Relaxed structures: RbKSb2S4

In RbKSb2S4, one Sb atom in 8 (site 2 of 2) was replaced by Ge or Sn. All runs used one cell of 32 atoms, in which the atoms and the lattice relaxed.

RbKSb2S4 (C2), relaxed in r2SCAN+rVV10:
{"group": "C2", "cell": {"a": 8.986, "b": 9.177, "c": 6.866, "beta": 121.42}, "sites": [["K", "2b", 0, 0.7159, 0.5], ["Rb", "2a", 0, 0.0008, 0], ["S", "4c", 0.199, 0.4305, 0.4675], ["S", "4c", 0.2004, 0.2874, 0.9709], ["Sb", "2a", 0, 0.452, 0], ["Sb", "2b", 0, 0.2659, 0.5]]}

Ge substituting for Sb (site 2 of 2) in RbKSb2S4 (C2), 1 in 8, spin-polarized, relaxed in HSE06:
32
Lattice="0 9.8038 0 -8.0013 -4.9019 5.8465 1.8387 0 11.7886" pbc="T T T"
S 0.058 4.195 2.739
Sb -1.823 2.676 2.927
K -1.773 6.958 2.941
S -3.722 4.143 3.137
S -6.123 -2.074 5.675
S -1.662 2.823 5.729
Rb -3.532 0.049 5.888
Rb 0.91 4.951 5.877
Sb -3.549 4.306 5.965
S -0.96 7.725 6.036
S -5.42 2.774 6.274
S -3.422 4.316 8.622
S 1.101 9.045 8.628
K -5.311 -2.731 8.806
K -0.848 2.056 8.824
Ge -5.311 3.081 8.806
Sb -0.798 7.577 8.838
S -2.68 -0.707 9.026
S -7.201 4.316 8.99
S -5.203 2.774 11.337
Sb -7.073 4.306 11.647
S -0.718 7.686 11.584
Sb -2.596 -0.591 11.75
Sb 1.813 4.311 11.803
Rb -2.637 4.94 11.798
S -4.5 -2.074 11.936
S -0.065 2.785 11.969
S -2.498 -0.711 14.515
Sb -4.392 -2.206 14.7
K -4.392 2.022 14.7
S -6.286 -0.711 14.885
Rb -6.147 -4.863 17.602

Ge substituting for Sb (site 2 of 2) in RbKSb2S4 (C2), 1 in 8, spin-polarized, relaxed in PBEsol:
32
Lattice="0 9.41 0 -7.9078 -4.705 5.8278 1.7913 0 11.7154" pbc="T T T"
S 0.084 4.032 2.726
Sb -1.8 2.497 2.927
K -1.736 6.692 2.924
S -3.706 4.001 3.138
S -6.025 -2.014 5.652
S -1.61 2.683 5.693
Rb -3.506 0.039 5.867
Sb -3.506 4.195 5.906
S -1 7.388 6.007
S -5.391 2.658 6.235
S -3.349 4.196 8.585
S 1.096 8.706 8.563
K -5.259 -2.61 8.764
K -0.874 1.987 8.777
Ge -5.259 2.962 8.764
Sb -0.81 7.202 8.773
S -7.169 4.196 8.943
S -2.694 -0.673 8.974
S -5.128 2.658 11.293
S -0.683 7.332 11.518
Sb -7.012 4.195 11.622
Sb -2.566 -0.529 11.69
Rb -7.012 0.039 11.662
Sb 1.747 4.176 11.726
Rb -2.628 4.728 11.742
S -4.494 -2.014 11.876
S -0.136 2.627 11.898
S -2.452 -0.664 14.44
Sb -4.363 -2.171 14.622
K -4.363 1.937 14.622
S -6.275 -0.664 14.804
Rb -6.099 -4.682 17.502

Ge substituting for Sb (site 2 of 2) in RbKSb2S4 (C2), 1 in 8, spin-polarized, relaxed in r2SCAN:
32
Lattice="0 9.6018 0 -7.998 -4.8009 5.8516 1.8302 0 11.7882" pbc="T T T"
S 0.075 4.11 2.748
Sb -1.815 2.583 2.939
K -1.761 6.822 2.934
S -3.722 4.068 3.143
S -6.109 -2.039 5.686
S -1.649 2.762 5.739
Rb -3.536 0.044 5.887
Rb 0.909 4.845 5.88
Sb -3.549 4.258 5.954
S -0.978 7.563 6.028
S -5.431 2.718 6.255
S -3.417 4.234 8.636
S 1.096 8.868 8.624
K -5.312 -2.673 8.809
K -0.865 2.021 8.832
Ge -5.312 2.998 8.809
Sb -0.812 7.384 8.828
S -2.702 -0.691 9.019
S -7.207 4.234 8.983
S -5.194 2.718 11.363
S -0.711 7.519 11.59
Sb -7.076 4.258 11.664
Sb -2.599 -0.548 11.754
Sb 1.803 4.253 11.801
Rb -2.644 4.831 11.804
S -4.516 -2.039 11.932
S -0.085 2.718 11.965
S -2.492 -0.697 14.523
Sb -4.397 -2.201 14.703
K -4.397 1.981 14.703
S -6.302 -0.697 14.884
Rb -6.15 -4.771 17.603

Ge substituting for Sb (site 2 of 2) in RbKSb2S4 (C2), 1 in 8, spin-polarized, relaxed in r2SCAN+rVV10:
32
Lattice="0 9.2827 0 -7.9812 -4.6413 5.8144 1.8246 0 11.711" pbc="T T T"
S 0.086 3.983 2.734
Sb -1.801 2.45 2.923
K -1.755 6.614 2.914
S -3.708 3.945 3.126
S -6.093 -1.982 5.653
S -1.64 2.664 5.705
Rb -3.531 0.018 5.846
Rb 0.909 4.66 5.844
Sb -3.537 4.168 5.908
S -0.982 7.305 5.986
S -5.42 2.624 6.2
S -3.403 4.099 8.587
S 1.086 8.586 8.564
K -5.302 -2.565 8.752
K -0.867 1.973 8.777
Ge -5.302 2.866 8.752
Sb -0.821 7.091 8.767
S -7.201 4.099 8.918
S -2.708 -0.658 8.956
S -5.184 2.624 11.305
S -0.711 7.262 11.517
Sb -7.066 4.168 11.597
Sb -2.598 -0.482 11.678
Sb 1.801 4.159 11.723
Rb -2.64 4.641 11.733
S -4.511 -1.982 11.851
S -0.086 2.62 11.885
S -2.485 -0.67 14.431
Sb -4.389 -2.179 14.608
K -4.389 1.934 14.608
S -6.294 -0.67 14.785
Rb -6.139 4.641 17.483

Sn substituting for Sb (site 2 of 2) in RbKSb2S4 (C2), 1 in 8, spin-polarized, relaxed in HSE06:
32
Lattice="0 9.757 0 -8.0754 -4.8785 5.8999 1.8011 0 11.8227" pbc="T T T"
Sb 0 4.305 0
S 0.069 4.194 2.736
Sb -1.821 2.677 2.913
K -1.823 6.933 2.971
S -3.716 4.148 3.129
S -6.181 -2.073 5.718
S -1.682 2.784 5.718
Rb -3.57 0.025 5.908
Rb 0.883 4.903 5.909
Sb 0.861 9.17 5.856
Sb -3.548 4.292 5.961
S -1.005 7.662 6.099
S -5.455 2.776 6.174
S -3.386 4.288 8.616
S 1.029 9.027 8.688
K -0.864 2.055 8.846
K -5.381 -2.734 8.858
Sn -5.381 2.893 8.858
Sb -0.866 7.556 8.904
S -2.756 -0.684 9.081
S -7.377 4.288 9.101
S -5.307 2.776 11.542
S -0.795 7.678 11.652
Sb -2.687 -0.573 11.817
Rb 1.8 0.041 11.819
Rb -2.685 4.919 11.82
S -4.581 -2.073 11.999
S -0.091 2.799 11.987
S -2.591 -0.698 14.577
Sb -4.481 -2.197 14.77
K -4.481 2.048 14.77
S -6.37 -0.698 14.963

Sn substituting for Sb (site 2 of 2) in RbKSb2S4 (C2), 1 in 8, spin-polarized, relaxed in PBEsol:
32
Lattice="0 9.3457 0 -7.985 -4.6729 5.8815 1.7534 0 11.748" pbc="T T T"
S 0.106 4.034 2.727
Sb -1.787 2.497 2.915
K -1.787 6.658 2.949
S -3.697 3.994 3.132
S -6.082 -2.014 5.695
S -1.629 2.636 5.686
Sb 0.826 8.846 5.848
Rb -3.548 0.015 5.885
Sb -3.503 4.173 5.904
Rb 0.871 4.688 5.867
S -5.426 2.654 6.125
S -1.049 7.309 6.065
S -3.321 4.158 8.58
S 1.019 8.667 8.619
K -5.331 -2.615 8.817
K -0.891 1.985 8.803
Sn -5.331 2.745 8.817
Sb -0.891 7.17 8.836
S -2.784 -0.639 9.025
S -7.341 4.158 9.054
S -5.236 2.654 11.508
S -0.77 7.319 11.58
Sb 1.747 4.168 11.746
Sb -2.671 -0.505 11.753
Rb -2.679 4.692 11.76
S -4.581 -2.014 11.938
S -0.154 2.646 11.92
S -2.548 -0.649 14.497
Sb -4.455 -2.16 14.691
K -4.455 1.965 14.691
S -6.361 -0.649 14.884
Rb -6.23 -4.653 17.621

Sn substituting for Sb (site 2 of 2) in RbKSb2S4 (C2), 1 in 8, spin-polarized, relaxed in r2SCAN:
32
Lattice="0 9.5421 0 -8.0819 -4.771 5.9042 1.7937 0 11.8192" pbc="T T T"
S 0.082 4.105 2.745
Sb -1.82 2.581 2.919
K -1.817 6.79 2.968
S -3.724 4.066 3.132
S -6.178 -2.033 5.729
S -1.675 2.718 5.726
Rb -3.579 0.017 5.909
Rb 0.884 4.788 5.907
Sb 0.856 9.008 5.864
Sb -3.551 4.237 5.952
S -1.02 7.489 6.091
S -5.472 2.717 6.158
S -3.387 4.201 8.628
S 1.029 8.837 8.684
K -0.878 2.019 8.849
K -5.389 -2.678 8.86
Sn -5.389 2.79 8.86
Sb -0.876 7.352 8.898
S -2.777 -0.666 9.072
S -7.391 4.201 9.093
S -5.306 2.717 11.563
S -0.792 7.504 11.659
Sb -2.695 -0.525 11.818
Sb 1.793 4.246 11.818
Rb -2.697 4.8 11.819
S -4.6 -2.033 11.991
S -0.11 2.733 11.977
S -2.591 -0.68 14.583
Sb -4.492 -2.187 14.77
K -4.492 2.006 14.77
S -6.393 -0.68 14.957
Rb -6.287 -4.742 17.721

Sn substituting for Sb (site 2 of 2) in RbKSb2S4 (C2), 1 in 8, spin-polarized, relaxed in r2SCAN+rVV10:
32
Lattice="0 9.2058 0 -8.0698 -4.6029 5.8648 1.7923 0 11.742" pbc="T T T"
S 0.089 3.969 2.731
Sb -1.812 2.44 2.903
K -1.811 6.576 2.948
S -3.718 3.934 3.112
S -6.167 -1.972 5.695
S -1.672 2.614 5.69
Sb 0.856 8.745 5.834
Rb -3.577 -0.014 5.871
Sb -3.547 4.142 5.905
Rb -8.067 4.597 5.862
Rb 0.887 4.588 5.867
S -1.019 7.217 6.049
S -5.465 2.616 6.104
S -3.38 4.068 8.576
S 1.027 8.537 8.627
K -5.38 -2.561 8.802
K -0.879 1.974 8.791
Sn -5.38 2.649 8.802
Sb -0.879 7.043 8.836
S -2.78 -0.634 9.008
S -7.38 4.068 9.028
S -5.295 2.616 11.499
S -0.789 7.232 11.586
Sb -2.691 -0.456 11.742
Sb 1.792 4.147 11.739
Rb -2.694 4.597 11.742
S -4.593 -1.972 11.909
S -0.109 2.629 11.894
S -2.583 -0.65 14.491
Sb -4.484 -2.164 14.673
K -4.484 1.958 14.673
S -6.385 -0.65 14.855
